Orthorhombic AgInSe2 from first principles

This crystal was derived from AgGaSe2 (Cc) by rearranging the Ga and Ag atoms into a pattern of space group Ama2, then replacing Ga by In.

VASP relaxed the cell in r2SCAN, with PBE PAW potentials (Se, Ag, In_d), a 450 eV cutoff, Gaussian smearing of 0.1 eV. A copy was also relaxed with PBEsol (VASP) and the machine-learned potential MACE-MPA-0.

Computing times, on virtual CPUs of a shared Intel Xeon server
Method | k-points | One run
r2SCAN (VASP) | 5×5×4 | not given
r2SCAN (GPAW) | 5×5×4 | 22 min on 8 CPUs
PBEsol (VASP) | 5×5×4 | not given
OFR2 (VASP) | 5×5×4 | not given
HSE06 (VASP) | 6×6×4 | not given
MACE-MPA-0 | n/a | under 1 s on 1 CPU
One run is the wall time to compute the 16-atom cell from scratch, at fixed geometry with those k-points, plus any analysis of its bands, orbitals and charges, which differs between methods. HSE06 (VASP) takes its exact exchange from every second k-point along each axis.

Property | Method and value
Formation energy (eV/atom) | r2SCAN gives −0.489, PBEsol gives −0.335, MACE-MPA-0 gives −0.403
Volume per atom (Å³) | r2SCAN gives 28.19, PBEsol gives 27.41, MACE-MPA-0 gives 29.16
Bulk modulus (GPa) | MACE-MPA-0 gives 41

It has no band gap in r2SCAN.

A sample of this composition has been made, with a cell that fits I-42d (quoted by Ozaki and Adachi, 2006).

At 0 K, MACE-MPA-0 finds no imaginary vibration at the zone centre.

Orthorhombic, Ama2 (No. 40), with a = 8.657 Å, b = 8.643 Å, c = 12.056 Å
In 4b (1/4, 0.223, 0.7585), 4a (0, 0, 0.5147)
Ag 4a (0, 0, 0.0003), 4b (1/4, 0.259, 0.2523)
Se 4b (3/4, 0.007, 0.3796), 4b (1/4, 0.494, 0.3861), 8c (0.506, 0.247, 0.1307)

In has 4 Se at 2.51 to 2.75 Å; Ag has 4 Se at 2.57 to 2.77 Å.